Relaxed structures: MnFePtNi

A uniaxial stress strained MnFePtNi along [100]. Positive strain is tensile. Indices refer to the conventional cell of the ordered crystal (Pmmm). On the tetragonal axes of the simpler crystal in which Mn and Fe aren't told apart, [100] is of the type <001>. The atoms and the rest of the lattice relaxed, so that the only stress is the imposed one.

MnFePtNi (Pmmm), +0.8% uniaxial strain along [100], spin-polarized, relaxed in PBE (VASP):
{"group": "Pmmm", "cell": {"a": 3.688, "b": 3.76, "c": 3.782}, "sites": [["Fe", "1a", 0, 0, 0], ["Mn", "1g", 0, 0.5, 0.5], ["Ni", "1f", 0.5, 0.5, 0], ["Pt", "1d", 0.5, 0, 0.5]]}

MnFePtNi (Pmmm), +1.6% uniaxial strain along [100], spin-polarized, relaxed in PBE (VASP):
{"group": "Pmmm", "cell": {"a": 3.717, "b": 3.745, "c": 3.771}, "sites": [["Fe", "1a", 0, 0, 0], ["Mn", "1g", 0, 0.5, 0.5], ["Ni", "1f", 0.5, 0.5, 0], ["Pt", "1d", 0.5, 0, 0.5]]}

MnFePtNi (Pmmm), +2.4% uniaxial strain along [100], spin-polarized, relaxed in PBE (VASP):
{"group": "Pmmm", "cell": {"a": 3.731, "b": 3.747, "c": 3.761}, "sites": [["Fe", "1a", 0, 0, 0], ["Mn", "1d", 0.5, 0, 0.5], ["Ni", "1f", 0.5, 0.5, 0], ["Pt", "1g", 0, 0.5, 0.5]]}

MnFePtNi (Pmmm), +2.4% uniaxial strain along [100], other dimensions held, spin-polarized, relaxed in PBE (VASP):
{"group": "Pmmm", "cell": {"a": 3.747, "b": 3.776, "c": 3.794}, "sites": [["Fe", "1a", 0, 0, 0], ["Mn", "1g", 0, 0.5, 0.5], ["Ni", "1f", 0.5, 0.5, 0], ["Pt", "1d", 0.5, 0, 0.5]]}
